Relaxed structures: Li3RhH4

One point defect at a time was put into Li3RhH4: H vacancy (site 2 of 2); Li interstitial. The perfect cell has 48 atoms. Its lattice was held, and the atoms relaxed.

Li3RhH4 (Cmcm), relaxed in r2SCAN:
{"group": "Cmcm", "cell": {"a": 3.748, "b": 8.893, "c": 8.787}, "sites": [["H", "8f", 0, 0.1689, 0.6131], ["H", "8f", 0, 0.4363, 0.6231], ["Li", "4c", 0, 0.01, 0.25], ["Li", "8f", 0, 0.3371, 0.07], ["Rh", "4c", 0, 0.2984, 0.75]]}

Li3RhH4 (Cmcm), relaxed in PBEsol:
{"group": "Cmcm", "cell": {"a": 3.746, "b": 8.851, "c": 8.685}, "sites": [["H", "8f", 0, 0.1696, 0.6111], ["H", "8f", 0, 0.4384, 0.6219], ["Li", "4c", 0, 0.0088, 0.25], ["Li", "8f", 0, 0.335, 0.0714], ["Rh", "4c", 0, 0.2994, 0.75]]}

A neutral H vacancy (site 2 of 2) in Li3RhH4 (Cmcm), 48-atom cell, spin-polarized, relaxed in r2SCAN:
47
Lattice="5.6221 4.4467 0 -5.6221 4.4467 0 0 0 8.7867" pbc="T T T"
Li -3.748 3.045 0.567
Li 0 2.998 0.612
Li 3.748 2.998 0.612
H -1.881 2.935 0.982
H 1.874 2.916 1.003
H 0.007 7.382 0.982
H -3.748 4.999 1.091
H -0.002 5.001 1.071
H 3.75 5.001 1.071
Li -0.005 0.077 2.203
Rh -1.874 1.78 2.185
Rh 1.874 1.773 2.213
Li -1.869 4.523 2.203
Li 1.874 4.522 2.19
Rh -0.001 6.227 2.185
H -0.015 5.003 3.301
H 3.763 5.003 3.301
H -1.875 2.929 3.392
H 1.874 2.932 3.408
H -3.748 5.003 3.353
H 0.001 7.376 3.392
Li 1.874 7.407 3.711
Li -0.01 2.98 3.767
Li 3.758 2.98 3.767
Li 1.874 1.512 5.025
Li -0.006 5.883 5.013
Li 3.754 5.883 5.013
H 1.874 5.957 5.349
H 0.004 1.467 5.425
H -1.878 5.914 5.425
H 0.033 3.852 5.46
H 3.715 3.852 5.46
Rh 0.002 2.651 6.598
Li 1.874 4.374 6.574
Rh -1.876 7.097 6.598
Rh 1.874 7.096 6.568
Li -1.836 4.37 6.692
Li -0.038 8.816 6.692
H -3.748 3.962 7.604
H 0.004 3.9 7.688
H 3.744 3.9 7.688
H -0.02 1.533 7.834
H -1.854 5.98 7.834
H 1.874 6.001 7.8
Li -3.748 5.909 8.168
Li 0.02 5.922 8.173
Li 3.728 5.922 8.173

A neutral H vacancy (site 2 of 2) in Li3RhH4 (Cmcm), 48-atom cell, spin-polarized, relaxed in PBEsol:
47
Lattice="5.6194 4.4255 0 -5.6194 4.4255 0 0 0 8.685" pbc="T T T"
Li -3.746 3.021 0.574
Li 0 2.974 0.615
Li 3.746 2.974 0.615
H -1.878 2.923 0.958
H 1.873 2.905 0.973
H -0.007 4.966 1.046
H 3.753 4.966 1.046
H 0.005 7.349 0.958
H -3.746 4.966 1.064
Li -0.003 0.073 2.181
Rh -1.873 1.768 2.16
Rh 1.873 1.764 2.184
Li -1.87 4.498 2.181
Li 1.873 4.497 2.163
Rh 0 6.194 2.16
H -3.746 4.966 3.317
H -0.016 4.962 3.271
H 3.762 4.962 3.271
H -1.877 2.911 3.374
H 1.873 2.92 3.383
H 0.004 7.336 3.374
Li -0.009 2.952 3.714
Li -1.864 7.378 3.714
Li 1.873 7.364 3.667
Li 1.873 1.503 4.97
Li -0.007 5.863 4.964
Li 3.753 5.863 4.964
H 0.003 1.463 5.343
H -1.877 5.889 5.343
H 1.873 5.927 5.275
H 0.03 3.851 5.387
H 3.717 3.851 5.387
Rh 0.004 2.642 6.52
Li 1.873 4.358 6.497
Rh -1.877 7.068 6.52
Rh 1.873 7.067 6.494
Li -1.835 4.352 6.612
Li -0.038 8.778 6.612
H -3.746 3.95 7.535
H 0.013 3.896 7.609
H 3.733 3.896 7.609
H 1.873 5.98 7.72
H -0.019 1.527 7.758
H -1.854 5.952 7.758
Li -3.746 5.893 8.065
Li 0.017 5.907 8.068
Li 3.729 5.907 8.068

A neutral Li interstitial in Li3RhH4 (Cmcm), 48-atom cell, relaxed in r2SCAN (doubtful: the result may have an error that comes from the set-up or the analysis):
49
Lattice="5.6221 4.4467 0 -5.6221 4.4467 0 0 0 8.7867" pbc="T T T"
Li 0.042 2.93 0.611
Li 3.739 3.106 0.595
Li 1.815 7.376 0.611
H -1.883 2.912 0.886
H 1.909 2.941 1.004
H -0.053 7.388 1.004
Li -1.883 4.724 1.112
H -3.803 5.03 1.065
H 0.038 5.03 1.065
H 3.739 5.054 1.074
Li -0.006 0.12 2.178
Rh -1.883 1.841 2.167
Rh 1.922 1.791 2.205
Li 1.862 4.567 2.178
Rh -0.066 6.238 2.205
H 3.739 5.097 3.309
H -1.883 2.991 3.385
H 1.913 2.957 3.39
H -3.799 5.046 3.358
H 0.033 5.046 3.358
H -0.057 7.404 3.39
Li -1.883 4.841 3.645
Li 0.029 2.96 3.715
Li 1.827 7.406 3.715
Li 3.739 3.175 3.772
Li -1.883 1.553 4.994
Li 1.817 1.588 5.066
Li 0.04 6.035 5.066
H -0.031 1.557 5.379
H -3.662 3.927 5.436
H -0.103 3.927 5.436
H -1.883 5.968 5.359
H 1.887 6.003 5.379
H 3.739 3.926 5.494
Rh -0.05 2.714 6.574
Li -1.883 4.431 6.629
Li 1.863 4.406 6.573
Rh -1.883 7.134 6.584
Rh 1.906 7.161 6.574
Li -0.007 8.853 6.573
H -3.701 3.932 7.708
H -0.065 3.932 7.708
H 3.739 3.919 7.674
H -0.01 1.559 7.773
H -1.883 5.989 7.822
H 1.867 6.005 7.773
Li -1.883 1.507 8.147
Li 1.843 1.524 8.123
Li 0.014 5.971 8.123

A neutral Li interstitial in Li3RhH4 (Cmcm), 48-atom cell, relaxed in PBEsol (doubtful: the result may have an error that comes from the set-up or the analysis):
49
Lattice="5.6194 4.4255 0 -5.6194 4.4255 0 0 0 8.685" pbc="T T T"
Li 0.039 2.919 0.606
Li 3.737 3.084 0.588
Li 1.816 7.344 0.606
H -1.882 2.89 0.861
H 1.906 2.93 0.98
H -3.809 4.995 1.041
H 0.045 4.995 1.041
H -0.05 7.356 0.98
Li -1.882 4.7 1.083
H 3.737 5.018 1.05
Rh -1.882 1.829 2.142
Li -0.007 0.116 2.152
Rh 1.923 1.78 2.179
Li 1.862 4.541 2.152
Rh -0.068 6.205 2.179
H -3.804 5.008 3.328
H 0.04 5.008 3.328
H 3.737 5.061 3.283
H 1.91 2.943 3.364
H -1.882 2.968 3.361
H -0.054 7.369 3.364
Li -1.882 4.814 3.61
Li 0.027 2.949 3.671
Li 3.737 3.157 3.727
Li 1.829 7.374 3.671
Li -1.882 1.546 4.939
Li 1.815 1.586 5.008
Li 0.04 6.012 5.008
H -0.032 1.544 5.306
H -1.882 5.94 5.289
H 1.888 5.969 5.306
H -3.644 3.921 5.362
H -0.12 3.921 5.362
H 3.737 3.924 5.427
Rh -0.058 2.703 6.497
Li 1.858 4.386 6.496
Rh -1.882 7.103 6.509
Rh 1.913 7.129 6.497
Li -0.003 8.811 6.496
Li -1.882 4.42 6.554
H -3.682 3.924 7.63
H -0.082 3.924 7.63
H 3.737 3.916 7.594
H -0.014 1.546 7.694
H -1.882 5.963 7.748
H 1.869 5.971 7.694
Li 1.839 1.523 8.027
Li 0.016 5.948 8.027
Li -1.882 1.498 8.052
